Relaxed structures: Cd2SeTe

In Cd2SeTe, every Cd atom was replaced by Zn, Hg or Pb. Each began in the structure of Cd2SeTe, and the atoms and the lattice relaxed within its symmetry.

Cd2SeTe (P3m1), relaxed in r2SCAN (VASP):
{"group": "P3m1", "cell": {"a": 4.49, "c": 29.348}, "sites": [["Cd", "1a", 0, 0, 0.1251], ["Cd", "1a", 0, 0, 0.3752], ["Cd", "1a", 0, 0, 0.625], ["Cd", "1a", 0, 0, 0.8748], ["Cd", "1c", "2/3", "1/3", 0.2423], ["Cd", "1c", "2/3", "1/3", 0.5077], ["Cd", "1c", "2/3", "1/3", 0.7578], ["Cd", "1c", "2/3", "1/3", 0.9922], ["Se", "1a", 0, 0, 0.2157], ["Se", "1a", 0, 0, 0.9657], ["Se", "1c", "2/3", "1/3", 0.5983], ["Se", "1c", "2/3", "1/3", 0.8484], ["Te", "1a", 0, 0, 0.4717], ["Te", "1a", 0, 0, 0.7218], ["Te", "1c", "2/3", "1/3", 0.0891], ["Te", "1c", "2/3", "1/3", 0.3392]]}

Cd2SeTe (P3m1), relaxed in PBEsol (Quantum ESPRESSO):
{"group": "P3m1", "cell": {"a": 4.453, "c": 29.113}, "sites": [["Cd", "1a", 0, 0, 0.1252], ["Cd", "1a", 0, 0, 0.3753], ["Cd", "1a", 0, 0, 0.6249], ["Cd", "1a", 0, 0, 0.8748], ["Cd", "1c", "2/3", "1/3", 0.2422], ["Cd", "1c", "2/3", "1/3", 0.5078], ["Cd", "1c", "2/3", "1/3", 0.7579], ["Cd", "1c", "2/3", "1/3", 0.9921], ["Se", "1a", 0, 0, 0.2158], ["Se", "1a", 0, 0, 0.9657], ["Se", "1c", "2/3", "1/3", 0.5983], ["Se", "1c", "2/3", "1/3", 0.8485], ["Te", "1a", 0, 0, 0.4716], ["Te", "1a", 0, 0, 0.7217], ["Te", "1c", "2/3", "1/3", 0.089], ["Te", "1c", "2/3", "1/3", 0.3391]]}

Zn2SeTe (P3m1), relaxed in r2SCAN (VASP):
{"group": "P3m1", "cell": {"a": 4.16, "c": 27.349}, "sites": [["Se", "1a", 0, 0, 0.2153], ["Se", "1a", 0, 0, 0.9652], ["Se", "1c", "2/3", "1/3", 0.5975], ["Se", "1c", "2/3", "1/3", 0.8476], ["Te", "1a", 0, 0, 0.4717], ["Te", "1a", 0, 0, 0.7218], ["Te", "1c", "2/3", "1/3", 0.0894], ["Te", "1c", "2/3", "1/3", 0.3395], ["Zn", "1a", 0, 0, 0.1255], ["Zn", "1a", 0, 0, 0.3755], ["Zn", "1a", 0, 0, 0.6251], ["Zn", "1a", 0, 0, 0.8751], ["Zn", "1c", "2/3", "1/3", 0.2427], ["Zn", "1c", "2/3", "1/3", 0.5078], ["Zn", "1c", "2/3", "1/3", 0.7577], ["Zn", "1c", "2/3", "1/3", 0.9926]]}

Zn2SeTe (P3m1), relaxed in PBEsol (Quantum ESPRESSO):
{"group": "P3m1", "cell": {"a": 4.132, "c": 27.153}, "sites": [["Se", "1a", 0, 0, 0.2153], ["Se", "1a", 0, 0, 0.9652], ["Se", "1c", "2/3", "1/3", 0.5978], ["Se", "1c", "2/3", "1/3", 0.8479], ["Te", "1a", 0, 0, 0.4717], ["Te", "1a", 0, 0, 0.7218], ["Te", "1c", "2/3", "1/3", 0.0892], ["Te", "1c", "2/3", "1/3", 0.3393], ["Zn", "1a", 0, 0, 0.1256], ["Zn", "1a", 0, 0, 0.3755], ["Zn", "1a", 0, 0, 0.6248], ["Zn", "1a", 0, 0, 0.875], ["Zn", "1c", "2/3", "1/3", 0.2424], ["Zn", "1c", "2/3", "1/3", 0.508], ["Zn", "1c", "2/3", "1/3", 0.7581], ["Zn", "1c", "2/3", "1/3", 0.9923]]}

Hg2SeTe (P3m1), relaxed in r2SCAN (VASP):
{"group": "P3m1", "cell": {"a": 4.516, "c": 29.58}, "sites": [["Hg", "1a", 0, 0, 0.1249], ["Hg", "1a", 0, 0, 0.3757], ["Hg", "1a", 0, 0, 0.6254], ["Hg", "1a", 0, 0, 0.8746], ["Hg", "1c", "2/3", "1/3", 0.2432], ["Hg", "1c", "2/3", "1/3", 0.5071], ["Hg", "1c", "2/3", "1/3", 0.757], ["Hg", "1c", "2/3", "1/3", 0.9932], ["Se", "1a", 0, 0, 0.2158], ["Se", "1a", 0, 0, 0.9657], ["Se", "1c", "2/3", "1/3", 0.5975], ["Se", "1c", "2/3", "1/3", 0.8476], ["Te", "1a", 0, 0, 0.4713], ["Te", "1a", 0, 0, 0.7215], ["Te", "1c", "2/3", "1/3", 0.0897], ["Te", "1c", "2/3", "1/3", 0.3397]]}

Hg2SeTe (P3m1), relaxed in PBEsol (Quantum ESPRESSO):
{"group": "P3m1", "cell": {"a": 4.479, "c": 29.334}, "sites": [["Hg", "1a", 0, 0, 0.1252], ["Hg", "1a", 0, 0, 0.3757], ["Hg", "1a", 0, 0, 0.6251], ["Hg", "1a", 0, 0, 0.8745], ["Hg", "1c", "2/3", "1/3", 0.2427], ["Hg", "1c", "2/3", "1/3", 0.5075], ["Hg", "1c", "2/3", "1/3", 0.7574], ["Hg", "1c", "2/3", "1/3", 0.9928], ["Se", "1a", 0, 0, 0.2158], ["Se", "1a", 0, 0, 0.9657], ["Se", "1c", "2/3", "1/3", 0.5978], ["Se", "1c", "2/3", "1/3", 0.8479], ["Te", "1a", 0, 0, 0.4714], ["Te", "1a", 0, 0, 0.7215], ["Te", "1c", "2/3", "1/3", 0.0895], ["Te", "1c", "2/3", "1/3", 0.3395]]}

Pb2SeTe (P-3m1), unstable to distortion according to a learned potential, relaxed in r2SCAN (VASP):
{"group": "P-3m1", "cell": {"a": 5.352, "c": 25.58}, "sites": [["Pb", "2d", "1/3", "2/3", 0.0702], ["Pb", "2d", "1/3", "2/3", 0.314], ["Pb", "2d", "1/3", "2/3", 0.557], ["Pb", "2d", "1/3", "2/3", 0.8118], ["Se", "2d", "1/3", "2/3", 0.1904], ["Se", "2d", "1/3", "2/3", 0.438], ["Te", "2d", "1/3", "2/3", 0.6847], ["Te", "2d", "1/3", "2/3", 0.9382]]}

Pb2SeTe (P-3m1), unstable to distortion according to a learned potential, relaxed in PBEsol (Quantum ESPRESSO):
{"group": "P-3m1", "cell": {"a": 5.284, "c": 25.245}, "sites": [["Pb", "2d", "1/3", "2/3", 0.0699], ["Pb", "2d", "1/3", "2/3", 0.314], ["Pb", "2d", "1/3", "2/3", 0.5573], ["Pb", "2d", "1/3", "2/3", 0.812], ["Se", "2d", "1/3", "2/3", 0.1905], ["Se", "2d", "1/3", "2/3", 0.4376], ["Te", "2d", "1/3", "2/3", 0.6848], ["Te", "2d", "1/3", "2/3", 0.9389]]}

Hg2SeTe (P3m1), held on the lattice of Cd2SeTe, relaxed in r2SCAN (VASP):
{"group": "P3m1", "cell": {"a": 4.49, "c": 29.349}, "sites": [["Hg", "1a", 0, 0, 0.1249], ["Hg", "1a", 0, 0, 0.3756], ["Hg", "1a", 0, 0, 0.6253], ["Hg", "1a", 0, 0, 0.8745], ["Hg", "1c", "2/3", "1/3", 0.243], ["Hg", "1c", "2/3", "1/3", 0.5071], ["Hg", "1c", "2/3", "1/3", 0.7571], ["Hg", "1c", "2/3", "1/3", 0.993], ["Se", "1a", 0, 0, 0.2159], ["Se", "1a", 0, 0, 0.9658], ["Se", "1c", "2/3", "1/3", 0.5977], ["Se", "1c", "2/3", "1/3", 0.8479], ["Te", "1a", 0, 0, 0.4714], ["Te", "1a", 0, 0, 0.7216], ["Te", "1c", "2/3", "1/3", 0.0896], ["Te", "1c", "2/3", "1/3", 0.3396]]}

Hg2SeTe (P3m1), held on the lattice of Cd2SeTe, relaxed in PBEsol (Quantum ESPRESSO):
{"group": "P3m1", "cell": {"a": 4.453, "c": 29.113}, "sites": [["Hg", "1a", 0, 0, 0.1252], ["Hg", "1a", 0, 0, 0.3756], ["Hg", "1a", 0, 0, 0.6251], ["Hg", "1a", 0, 0, 0.8744], ["Hg", "1c", "2/3", "1/3", 0.2425], ["Hg", "1c", "2/3", "1/3", 0.5076], ["Hg", "1c", "2/3", "1/3", 0.7576], ["Hg", "1c", "2/3", "1/3", 0.9926], ["Se", "1a", 0, 0, 0.2159], ["Se", "1a", 0, 0, 0.9658], ["Se", "1c", "2/3", "1/3", 0.598], ["Se", "1c", "2/3", "1/3", 0.8482], ["Te", "1a", 0, 0, 0.4714], ["Te", "1a", 0, 0, 0.7216], ["Te", "1c", "2/3", "1/3", 0.0893], ["Te", "1c", "2/3", "1/3", 0.3394]]}
